Relaxed structures: O3I

Sheets with different numbers of (100) layers were taken from layered O3I, stacked as in the bulk. Each sheet stands free in vacuum, and its atoms and in-plane lattice relaxed.

O3I (P-1), relaxed in PBE+D3(BJ) (VASP):
{"group": "P-1", "cell": {"a": 5.105, "b": 6.796, "c": 6.846, "alpha": 98.41, "beta": 95.87, "gamma": 105.27}, "sites": [["I", "2i", 0.0029, 0.1722, 0.6727], ["I", "2i", 0.1972, 0.3404, 0.2225], ["O", "2i", 0.1579, 0.7031, 0.8483], ["O", "2i", 0.2055, 0.0422, 0.1983], ["O", "2i", 0.2125, 0.3689, 0.5232], ["O", "2i", 0.2221, 0.9831, 0.5844], ["O", "2i", 0.2544, 0.6847, 0.2937], ["O", "2i", 0.2622, 0.2954, 0.8956]]}

A sheet of O3I (P-1), 1 layer, relaxed in PBE+D3(BJ) (VASP):
16
Lattice="6.8305 -0.0312 0 -1.0202 6.7541 0 0 0 15.5551" pbc="T T F"
O 4.663 2.474 6.513
O 0.113 5.143 6.514
O 2.937 0.398 6.682
O 5.62 -0.018 6.764
O 2.717 4.557 6.764
I 4.731 4.719 6.866
O 0.824 2.224 6.965
I 4.419 1.146 7.778
I 1.391 5.577 7.778
O 4.987 4.499 8.59
I 1.079 2.004 8.689
O 3.094 2.166 8.791
O 0.19 6.741 8.791
O 2.874 6.325 8.873
O 5.697 1.58 9.042
O 1.147 4.249 9.042

A sheet of O3I (P-1), 2 layers, relaxed in PBE+D3(BJ) (VASP):
32
Lattice="6.8385 -0.0199 0 -1.0102 6.7362 0 0 0 20.4252" pbc="T T F"
O 4.666 2.483 6.493
O 0.115 5.138 6.483
O 2.936 0.42 6.655
O 2.732 4.56 6.719
O 5.628 -0.003 6.754
I 4.735 4.713 6.843
O 0.815 2.219 6.99
I 1.394 5.574 7.742
I 4.417 1.153 7.757
O 4.993 4.495 8.571
I 1.067 1.999 8.715
O 3.102 2.178 8.774
O 2.884 6.309 8.833
O 0.2 6.721 8.769
O 5.685 1.606 9.027
O 1.174 4.245 8.998
O 4.135 1.034 11.427
O -0.376 3.673 11.398
O 1.415 5.706 11.592
O 2.207 3.101 11.651
I 4.242 3.28 11.71
O 4.099 5.294 11.656
O 0.316 0.784 11.854
I 0.892 4.125 12.668
I 2.905 6.441 12.683
O 4.494 3.06 13.436
I 0.574 0.566 13.582
O 2.577 0.718 13.706
O -0.319 5.282 13.672
O 2.373 4.859 13.77
O 5.194 0.141 13.942
O 0.643 2.795 13.932
